Relaxed structures: LuRhSn

Films of LuRhSn with (10-10) faces were cut to different thicknesses. Each has the bulk's composition, and bare surfaces. The in-plane lattice was held at the bulk's, and all atoms relaxed.

LuRhSn (P-62m), relaxed in r2SCAN:
{"group": "P-62m", "cell": {"a": 7.539, "c": 3.661}, "sites": [["Lu", "3f", 0, 0.5991, 0], ["Rh", "1a", 0, 0, 0], ["Rh", "2d", "1/3", "2/3", 0.5], ["Sn", "3g", 0, 0.2671, 0.5]]}

LuRhSn (P-62m), relaxed in PBEsol:
{"group": "P-62m", "cell": {"a": 7.491, "c": 3.628}, "sites": [["Lu", "3f", 0, 0.5987, 0], ["Rh", "1a", 0, 0, 0], ["Rh", "2d", "1/3", "2/3", 0.5], ["Sn", "3g", 0, 0.2671, 0.5]]}

The (10-10) surface of LuRhSn (P-62m), 6.5 Å film, relaxed in r2SCAN:
9
Lattice="7.5401 0 0 0 3.6599 0 0 0 18.2074" pbc="T T F"
Lu 2.081 0 6.629
Sn 4.791 1.83 7.086
Rh 0.065 1.83 7.167
Rh 3.849 0 9.104
Lu 6.772 0 9.104
Sn 1.894 1.83 9.104
Rh 0.065 1.83 11.04
Sn 4.791 1.83 11.122
Lu 2.081 0 11.578

The (10-10) surface of LuRhSn (P-62m), 6.5 Å film, relaxed in PBEsol:
9
Lattice="7.4913 0 0 0 3.6279 0 0 0 18.2074" pbc="T T F"
Lu 2.057 0 6.632
Sn 4.765 1.814 7.106
Rh 0.059 1.814 7.172
Rh 3.838 0 9.104
Lu 6.736 0 9.104
Sn 1.884 1.814 9.104
Rh 0.059 1.814 11.035
Sn 4.765 1.814 11.102
Lu 2.057 0 11.576

The (10-10) surface of LuRhSn (P-62m), 13.0 Å film, relaxed in r2SCAN:
18
Lattice="7.5401 0 0 0 3.6599 0 0 0 24.6948" pbc="T T F"
Lu 2.116 0 6.686
Sn 4.802 1.83 7.004
Rh 0.067 1.83 7.134
Rh 3.803 0 9.048
Lu 6.766 0 9.031
Sn 1.805 1.83 9.179
Sn 4.761 1.83 10.797
Rh 0.006 1.83 11.265
Lu 2.264 0 11.756
Lu 6.034 0 12.939
Rh 3.776 1.83 13.43
Sn 0.991 1.83 13.898
Sn 5.575 1.83 15.515
Rh 0.033 0 15.647
Lu 2.996 0 15.664
Rh 3.837 1.83 17.561
Sn 1.032 1.83 17.691
Lu 5.886 0 18.009

The (10-10) surface of LuRhSn (P-62m), 13.0 Å film, relaxed in PBEsol:
18
Lattice="7.4913 0 0 0 3.6279 0 0 0 24.6948" pbc="T T F"
Lu 2.089 0 6.716
Sn 4.783 1.814 7.039
Rh 0.061 1.814 7.166
Rh 3.786 0 9.047
Lu 6.732 0 9.067
Sn 1.797 1.814 9.206
Sn 4.726 1.814 10.804
Rh 0.001 1.814 11.274
Lu 2.245 0 11.761
Lu 5.99 0 12.934
Rh 3.747 1.814 13.421
Sn 0.98 1.814 13.891
Sn 5.543 1.814 15.489
Rh 0.04 0 15.648
Lu 2.986 0 15.628
Rh 3.807 1.814 17.529
Sn 1.037 1.814 17.655
Lu 5.835 0 17.979

The (10-10) surface of LuRhSn (P-62m), 19.5 Å film, relaxed in r2SCAN:
27
Lattice="7.5401 0 0 0 3.6599 0 0 0 31.1823" pbc="T T F"
Lu 2.112 0 6.659
Sn 4.803 1.83 6.986
Rh 0.065 1.83 7.108
Rh 3.803 0 9.039
Lu 6.773 0 9.012
Sn 1.804 1.83 9.15
Sn 4.782 1.83 10.781
Rh 0.011 1.83 11.238
Lu 2.271 0 11.715
Lu 6.023 0 12.955
Rh 3.765 1.83 13.413
Sn 0.991 1.83 13.851
Lu 3.016 0 15.591
Rh 7.532 0 15.591
Sn 5.525 1.83 15.591
Sn 0.991 1.83 17.331
Rh 3.765 1.83 17.77
Lu 6.023 0 18.227
Lu 2.271 0 19.467
Rh 0.011 1.83 19.944
Sn 4.782 1.83 20.401
Sn 1.804 1.83 22.032
Rh 3.803 0 22.144
Lu 6.773 0 22.17
Rh 0.065 1.83 24.074
Sn 4.803 1.83 24.196
Lu 2.112 0 24.523

The (10-10) surface of LuRhSn (P-62m), 19.5 Å film, relaxed in PBEsol:
27
Lattice="7.4913 0 0 0 3.6279 0 0 0 31.1823" pbc="T T F"
Lu 2.082 0 6.708
Sn 4.784 1.814 7.044
Rh 0.059 1.814 7.162
Rh 3.788 0 9.055
Lu 6.739 0 9.071
Sn 1.798 1.814 9.198
Sn 4.746 1.814 10.81
Rh 0.006 1.814 11.267
Lu 2.257 0 11.744
Lu 5.978 0 12.973
Rh 3.741 1.814 13.427
Sn 0.984 1.814 13.861
Lu 3.001 0 15.591
Rh 7.484 0 15.591
Sn 5.489 1.814 15.591
Sn 0.984 1.814 17.321
Rh 3.741 1.814 17.755
Lu 5.978 0 18.209
Lu 2.257 0 19.439
Rh 0.006 1.814 19.915
Sn 4.746 1.814 20.373
Sn 1.798 1.814 21.984
Rh 3.788 0 22.127
Lu 6.739 0 22.111
Rh 0.059 1.814 24.021
Sn 4.784 1.814 24.138
Lu 2.082 0 24.474
